Trigonal MgHg3SSe3 from first principles

This crystal was built from MgZn3SSe3 (P3m1; itself made from ZnSe by substitution) by replacing Zn by Hg.

Method
VASP relaxed the cell in PBEsol, with PBE PAW potentials (Mg, S, Se, Hg), a 500 eV cutoff, Gaussian smearing of 0.1 eV. That geometry also served for the hybrid HSE06 (VASP). A copy was also relaxed with the machine-learned potential PET-OMat-S.

Computing times, on virtual CPUs of a shared Intel Xeon server
Method | k-points | One run
PBEsol (VASP) | 8×8×2 | not given
r2SCAN (GPAW) | 8×8×2 | 4.6 min on 8 CPUs
M06-SX (VASP) | 4×4×1 | not given
HSE06 (VASP) | 4×4×1 | not given
PET-OMat-S | n/a | under 1 s on 1 CPU
One run is the wall time to compute the 8-atom cell from scratch, at fixed geometry with those k-points, plus any analysis of its bands, orbitals and charges, which differs between methods.

Spin-orbit coupling is left out of the properties listed below, though the crystal holds Hg. The formation energy's elemental references include the S8 molecule.

Structure
The crystal is trigonal, P3m1 (No. 156), with a = 4.270 Å, c = 13.889 Å. Its sites are Mg 1c (2/3, 1/3, 0.7491); S 1b (1/3, 2/3, 0.1875); Hg 1b (1/3, 2/3, 0.0038), 1c (2/3, 1/3, 0.2417), 1b (1/3, 2/3, 0.5033); Se 1c (2/3, 1/3, 0.4343), 1b (1/3, 2/3, 0.6948), 1c (2/3, 1/3, 0.9354). Mg has 4 Se at 2.58 to 2.59 Å.

Properties
Property | Method and value
Band gap (eV) | PBEsol gives 0.00, HSE06 gives 0.61
Formation energy (eV/atom) | PBEsol gives −0.434, PET-OMat-S gives −0.431
Volume per atom (Å³) | PBEsol gives 27.42, PET-OMat-S gives 28.87
Bulk modulus (GPa) | PBEsol gives 52, PET-OMat-S gives 44
Shear modulus (GPa) | PBEsol gives 14, PET-OMat-S gives 15
Debye temperature from elasticity (K) | PBEsol gives 160, PET-OMat-S gives 166

It has no band gap in PBEsol.

Stability
At 0 K, PBEsol finds no imaginary vibration at the zone centre.